Relaxed structures: K2NbRuO6

One point defect at a time was put into K2NbRuO6: Nb vacancy; Ru vacancy; H interstitial. The perfect cell has 40 atoms. Its lattice was held, and the atoms relaxed.

A neutral Nb vacancy in K2NbRuO6 (Fm-3m), 40-atom cell, relaxed in r2SCAN:
{"group": "C2", "cell": {"a": 11.115, "b": 11.115, "c": 7.859, "beta": 90.0}, "sites": [["K", "4c", 0.0014, 0.7453, 0.7574], ["K", "4c", 0.0023, 0.2542, 0.7533], ["K", "4c", 0.2426, 0.5019, 0.243], ["K", "4c", 0.2454, 0.5014, 0.7527], ["Nb", "2a", 0, 0.0106, 0], ["Nb", "4c", 0.2433, 0.2543, 0.4899], ["O", "4c", 0, 0.0013, 0.7431], ["O", "4c", 0.0009, 0.4872, 0.7174], ["O", "4c", 0.1207, 0.8808, 0.5012], ["O", "4c", 0.1215, 0.6299, 0.4971], ["O", "4c", 0.1227, 0.8739, 0.0065], ["O", "4c", 0.1229, 0.1242, 0.4988], ["O", "4c", 0.1256, 0.1218, 0.9943], ["O", "4c", 0.1298, 0.3777, 0.501], ["O", "4c", 0.1363, 0.3496, 0.0141], ["O", "4c", 0.1457, 0.6328, 0.987], ["O", "4c", 0.2442, 0.7524, 0.2509], ["O", "4c", 0.2444, 0.7519, 0.7473], ["Ru", "2b", 0, 0.5132, 0.5], ["Ru", "2b", 0, 0.9976, 0.5], ["Ru", "4c", 0.2419, 0.7549, 0.0117]]}

A neutral Nb vacancy in K2NbRuO6 (Fm-3m), 40-atom cell, relaxed in PBEsol:
{"group": "C2", "cell": {"a": 11.075, "b": 11.075, "c": 7.831, "beta": 90.0}, "sites": [["K", "4c", 0.0013, 0.7455, 0.757], ["K", "4c", 0.0022, 0.2541, 0.753], ["K", "4c", 0.2429, 0.5019, 0.2433], ["K", "4c", 0.2456, 0.5015, 0.7525], ["Nb", "2a", 0, 0.0098, 0], ["Nb", "4c", 0.2449, 0.2549, 0.4909], ["O", "4c", 0, 0.0015, 0.2564], ["O", "4c", 0.001, 0.4872, 0.7193], ["O", "4c", 0.1211, 0.8805, 0.5013], ["O", "4c", 0.1218, 0.6295, 0.4974], ["O", "4c", 0.1227, 0.8739, 0.0058], ["O", "4c", 0.1228, 0.1244, 0.4987], ["O", "4c", 0.1263, 0.1224, 0.9948], ["O", "4c", 0.129, 0.3781, 0.5008], ["O", "4c", 0.1354, 0.3504, 0.0139], ["O", "4c", 0.1446, 0.6318, 0.9873], ["O", "4c", 0.2445, 0.7516, 0.7486], ["O", "4c", 0.2446, 0.7522, 0.2508], ["Ru", "2b", 0, 0.5119, 0.5], ["Ru", "2b", 0, 0.9989, 0.5], ["Ru", "4c", 0.2424, 0.7542, 0.0104]]}

A neutral Ru vacancy in K2NbRuO6 (Fm-3m), 40-atom cell, relaxed in r2SCAN:
{"group": "Pm-3m", "cell": {"a": 7.859}, "sites": [["K", "8g", 0.2391, 0.2391, 0.2391], ["Nb", "1b", 0.5, 0.5, 0.5], ["Nb", "3d", 0, 0, 0.5], ["O", "6e", 0, 0, 0.2651], ["O", "6f", 0.247, 0.5, 0.5], ["O", "12h", 0, 0.2606, 0.5], ["Ru", "3c", 0, 0.5, 0.5]]}

A neutral Ru vacancy in K2NbRuO6 (Fm-3m), 40-atom cell, relaxed in PBEsol:
{"group": "Pm-3m", "cell": {"a": 7.831}, "sites": [["K", "8g", 0.2387, 0.2387, 0.2387], ["Nb", "1b", 0.5, 0.5, 0.5], ["Nb", "3d", 0, 0, 0.5], ["O", "6e", 0, 0, 0.2636], ["O", "6f", 0.2467, 0.5, 0.5], ["O", "12h", 0, 0.2599, 0.5], ["Ru", "3c", 0, 0.5, 0.5]]}

A neutral H interstitial in K2NbRuO6 (Fm-3m), 40-atom cell, relaxed in r2SCAN:
41
Lattice="0 7.8595 0 0 0 7.8595 7.8595 0 0" pbc="T T T"
O 0.002 1.933 0.018
O 3.929 1.973 0.014
Nb 0.006 3.913 0.005
O 5.863 3.913 0.008
O 0.002 5.894 0.018
O 3.929 5.854 0.014
Ru 0 7.843 0.029
O 1.95 7.843 0.038
Nb 3.94 7.843 0.038
O 5.918 7.843 0.025
K 1.971 1.946 1.992
K 5.903 1.93 1.952
O 0.008 3.913 1.994
O 3.893 3.913 1.971
K 1.971 5.88 1.992
K 5.903 5.896 1.952
O 0.002 7.843 1.969
O 3.94 7.843 2.009
O 3.947 1.933 3.941
O 7.838 1.982 3.94
Nb 4.055 3.913 3.898
O 5.906 3.913 3.91
Ru 7.792 3.913 3.927
O 7.838 5.844 3.94
O 3.947 5.893 3.941
Nb 0.005 7.843 3.948
O 1.985 7.843 3.95
O 5.876 7.843 3.949
Ru 3.949 7.843 3.954
O 1.938 3.913 4.073
H 1.972 3.913 5.038
K 5.895 1.934 5.927
O 3.9 3.913 5.899
O 7.856 3.913 5.873
K 5.895 5.892 5.927
O 3.944 7.843 5.895
O 7.857 7.843 5.93
K 1.975 1.822 5.959
K 1.975 6.004 5.959
O 1.986 3.913 7.841
Ru 3.925 3.913 7.849

A neutral H interstitial in K2NbRuO6 (Fm-3m), 40-atom cell, relaxed in PBEsol:
41
Lattice="0 7.8312 0 0 0 7.8312 7.8312 0 0" pbc="T T T"
O 0.002 1.921 0.017
O 3.916 1.968 0.013
Nb 0.005 3.899 0.006
O 5.841 3.899 0.006
O 3.916 5.83 0.013
O 0.002 5.877 0.017
Ru 0.001 7.815 0.027
O 1.942 7.815 0.037
Nb 3.927 7.815 0.034
O 5.9 7.815 0.024
K 5.882 1.923 1.944
K 5.882 5.875 1.944
K 1.963 1.936 1.983
O 0.009 3.899 1.987
O 3.881 3.899 1.957
K 1.963 5.862 1.983
O 0.003 7.815 1.957
O 3.926 7.815 2.003
O 3.933 1.925 3.924
O 7.81 1.974 3.925
Nb 4.033 3.899 3.886
O 5.891 3.899 3.897
Ru 7.763 3.899 3.914
O 7.81 5.824 3.925
O 3.933 5.873 3.924
Nb 0.003 7.815 3.932
O 1.983 7.815 3.934
Ru 3.934 7.815 3.936
O 5.853 7.815 3.934
O 1.926 3.899 4.062
H 1.972 3.899 5.044
O 0.002 3.899 5.849
K 1.966 1.808 5.939
K 5.874 1.927 5.905
O 3.877 3.899 5.88
K 5.874 5.871 5.905
K 1.966 5.99 5.939
O 3.93 7.815 5.87
O 7.829 7.815 5.913
O 1.98 3.899 7.814
Ru 3.909 3.899 7.824
